Relaxed structures: NbPd7

Films of NbPd7 with (100) faces were cut to different thicknesses. Each has the bulk's composition, and bare surfaces. The in-plane lattice was held at the bulk's, and all atoms relaxed.

NbPd7 (I4/mmm), relaxed in PBEsol:
{"group": "I4/mmm", "cell": {"a": 3.919, "c": 15.394}, "sites": [["Nb", "2a", 0, 0, 0], ["Pd", "2b", 0, 0, 0.5], ["Pd", "4e", 0, 0, 0.2514], ["Pd", "8g", 0, 0.5, 0.1218]]}

The (100) surface of NbPd7 (I4/mmm), 3.9 Å film, relaxed in r2SCAN:
16
Lattice="15.4879 0 0 0 3.9525 0 0 0 14.9596" pbc="T T F"
Pd 0 1.976 5.991
Pd 2.049 0 6.264
Pd 13.439 0 6.264
Pd 4.015 1.976 6.554
Pd 11.473 1.976 6.554
Pd 6.054 0 6.794
Pd 9.434 0 6.794
Nb 7.744 1.976 7.29
Nb 0 0 7.67
Pd 1.69 1.976 8.166
Pd 13.798 1.976 8.166
Pd 3.729 0 8.405
Pd 11.759 0 8.405
Pd 5.695 1.976 8.695
Pd 9.793 1.976 8.695
Pd 7.744 0 8.968

The (100) surface of NbPd7 (I4/mmm), 3.9 Å film, relaxed in PBEsol:
16
Lattice="15.3932 0 0 0 3.9194 0 0 0 14.9596" pbc="T T F"
Pd 0 1.96 6.072
Pd 2.029 0 6.297
Pd 13.365 0 6.297
Pd 3.978 1.96 6.562
Pd 11.415 1.96 6.562
Pd 5.979 0 6.778
Pd 9.414 0 6.778
Nb 7.697 1.96 7.211
Nb 0 0 7.749
Pd 1.718 1.96 8.181
Pd 13.675 1.96 8.181
Pd 3.719 0 8.398
Pd 11.675 0 8.398
Pd 5.668 1.96 8.663
Pd 9.725 1.96 8.663
Pd 7.697 0 8.887

The (100) surface of NbPd7 (I4/mmm), 5.9 Å film, relaxed in r2SCAN:
24
Lattice="15.4879 0 0 0 3.9525 0 0 0 16.9191" pbc="T T F"
Pd 5.966 0 6.449
Pd 9.522 0 6.449
Pd 3.928 1.976 6.511
Pd 11.56 1.976 6.511
Pd 1.916 0 6.59
Pd 13.572 0 6.59
Pd 0 1.976 6.582
Nb 7.744 1.976 6.605
Nb 0 0 8.46
Pd 3.95 0 8.46
Pd 7.744 0 8.46
Pd 11.538 0 8.46
Pd 1.973 1.976 8.46
Pd 5.882 1.976 8.46
Pd 9.606 1.976 8.46
Pd 13.515 1.976 8.46
Pd 1.916 0 10.329
Pd 13.572 0 10.329
Pd 0 1.976 10.337
Nb 7.744 1.976 10.314
Pd 3.928 1.976 10.408
Pd 11.56 1.976 10.408
Pd 5.966 0 10.47
Pd 9.522 0 10.47

The (100) surface of NbPd7 (I4/mmm), 5.9 Å film, relaxed in PBEsol:
24
Lattice="15.3932 0 0 0 3.9194 0 0 0 16.9191" pbc="T T F"
Pd 5.908 0 6.483
Pd 9.486 0 6.483
Pd 3.897 1.96 6.532
Pd 11.496 1.96 6.532
Pd 1.911 0 6.602
Pd 13.482 0 6.602
Pd 0 1.96 6.596
Nb 7.697 1.96 6.6
Nb 0 0 8.46
Pd 3.92 0 8.46
Pd 7.697 0 8.46
Pd 11.473 0 8.46
Pd 1.963 1.96 8.46
Pd 5.843 1.96 8.46
Pd 9.55 1.96 8.46
Pd 13.43 1.96 8.46
Pd 1.911 0 10.317
Pd 13.482 0 10.317
Pd 0 1.96 10.323
Nb 7.697 1.96 10.319
Pd 5.908 0 10.436
Pd 9.486 0 10.436
Pd 3.897 1.96 10.387
Pd 11.496 1.96 10.387

The (100) surface of NbPd7 (I4/mmm), 7.8 Å film, relaxed in r2SCAN:
32
Lattice="15.4879 0 0 0 3.9525 0 0 0 18.8787" pbc="T T F"
Pd 0 1.976 6.37
Pd 2.011 0 6.472
Pd 6.014 0 6.525
Pd 9.474 0 6.525
Pd 13.477 0 6.472
Pd 4.002 1.976 6.55
Pd 11.486 1.976 6.55
Nb 7.744 1.976 6.792
Nb 0 0 8.12
Pd 1.911 1.976 8.339
Pd 13.577 1.976 8.339
Pd 3.945 0 8.458
Pd 11.543 0 8.458
Pd 7.744 0 8.608
Pd 5.887 1.976 8.572
Pd 9.601 1.976 8.572
Pd 1.857 0 10.307
Pd 13.631 0 10.307
Pd 0 1.976 10.271
Pd 3.799 1.976 10.421
Pd 11.689 1.976 10.421
Pd 5.833 0 10.539
Pd 9.655 0 10.539
Nb 7.744 1.976 10.759
Nb 0 0 12.087
Pd 3.742 0 12.329
Pd 11.746 0 12.329
Pd 1.73 1.976 12.353
Pd 5.733 1.976 12.407
Pd 9.755 1.976 12.407
Pd 13.757 1.976 12.353
Pd 7.744 0 12.509

The (100) surface of NbPd7 (I4/mmm), 7.8 Å film, relaxed in PBEsol:
32
Lattice="15.3932 0 0 0 3.9194 0 0 0 18.8787" pbc="T T F"
Pd 0 1.96 6.417
Pd 2 0 6.505
Pd 13.393 0 6.505
Pd 5.947 0 6.56
Pd 9.446 0 6.56
Pd 3.964 1.96 6.576
Pd 11.429 1.96 6.576
Nb 7.697 1.96 6.769
Nb 0 0 8.166
Pd 1.904 1.96 8.363
Pd 13.489 1.96 8.363
Pd 3.914 0 8.467
Pd 11.479 0 8.467
Pd 7.697 0 8.59
Pd 5.846 1.96 8.567
Pd 9.548 1.96 8.567
Pd 1.851 0 10.312
Pd 13.542 0 10.312
Pd 0 1.96 10.288
Pd 3.783 1.96 10.411
Pd 11.611 1.96 10.411
Pd 5.793 0 10.516
Pd 9.601 0 10.516
Nb 7.697 1.96 10.713
Nb 0 0 12.11
Pd 3.732 0 12.303
Pd 11.661 0 12.303
Pd 1.749 1.96 12.319
Pd 13.644 1.96 12.319
Pd 5.696 1.96 12.374
Pd 9.697 1.96 12.374
Pd 7.697 0 12.461

The (100) surface of NbPd7 (I4/mmm), 9.8 Å film, relaxed in r2SCAN:
40
Lattice="15.4879 0 0 0 3.9525 0 0 0 20.8383" pbc="T T F"
Pd 5.955 0 6.441
Pd 9.533 0 6.441
Pd 0 1.976 6.516
Pd 3.902 1.976 6.517
Pd 11.586 1.976 6.517
Pd 1.937 0 6.556
Pd 13.551 0 6.556
Nb 7.744 1.976 6.622
Nb 0 0 8.338
Pd 3.915 0 8.449
Pd 7.744 0 8.444
Pd 11.573 0 8.449
Pd 5.869 1.976 8.444
Pd 9.619 1.976 8.444
Pd 1.906 1.976 8.453
Pd 13.582 1.976 8.453
Pd 1.862 0 10.419
Pd 5.871 0 10.419
Pd 9.616 0 10.419
Pd 13.626 0 10.419
Pd 0 1.976 10.419
Pd 3.851 1.976 10.419
Nb 7.744 1.976 10.419
Pd 11.637 1.976 10.419
Pd 3.915 0 12.389
Pd 7.744 0 12.395
Pd 11.573 0 12.389
Pd 1.906 1.976 12.385
Pd 5.869 1.976 12.394
Pd 9.619 1.976 12.394
Pd 13.582 1.976 12.385
Nb 0 0 12.5
Nb 7.744 1.976 14.217
Pd 1.937 0 14.283
Pd 13.551 0 14.283
Pd 0 1.976 14.322
Pd 3.902 1.976 14.322
Pd 11.586 1.976 14.322
Pd 5.955 0 14.397
Pd 9.533 0 14.397

The (100) surface of NbPd7 (I4/mmm), 9.8 Å film, relaxed in PBEsol:
40
Lattice="15.3932 0 0 0 3.9194 0 0 0 20.8383" pbc="T T F"
Pd 5.895 0 6.49
Pd 9.498 0 6.49
Pd 1.929 0 6.584
Pd 13.464 0 6.584
Pd 0 1.96 6.55
Pd 3.874 1.96 6.553
Nb 7.697 1.96 6.632
Pd 11.519 1.96 6.553
Nb 0 0 8.363
Pd 3.887 0 8.466
Pd 7.697 0 8.454
Pd 11.506 0 8.466
Pd 1.902 1.96 8.468
Pd 5.828 1.96 8.461
Pd 9.565 1.96 8.461
Pd 13.491 1.96 8.468
Pd 1.863 0 10.419
Pd 5.829 0 10.419
Pd 9.564 0 10.419
Pd 13.53 0 10.419
Pd 0 1.96 10.419
Pd 3.828 1.96 10.419
Nb 7.697 1.96 10.419
Pd 11.565 1.96 10.419
Pd 3.887 0 12.372
Pd 7.697 0 12.384
Pd 11.506 0 12.372
Pd 1.902 1.96 12.37
Pd 5.828 1.96 12.377
Pd 9.565 1.96 12.377
Pd 13.491 1.96 12.37
Nb 0 0 12.475
Nb 7.697 1.96 14.206
Pd 1.929 0 14.254
Pd 5.895 0 14.348
Pd 9.498 0 14.348
Pd 13.464 0 14.254
Pd 0 1.96 14.288
Pd 3.874 1.96 14.285
Pd 11.519 1.96 14.285
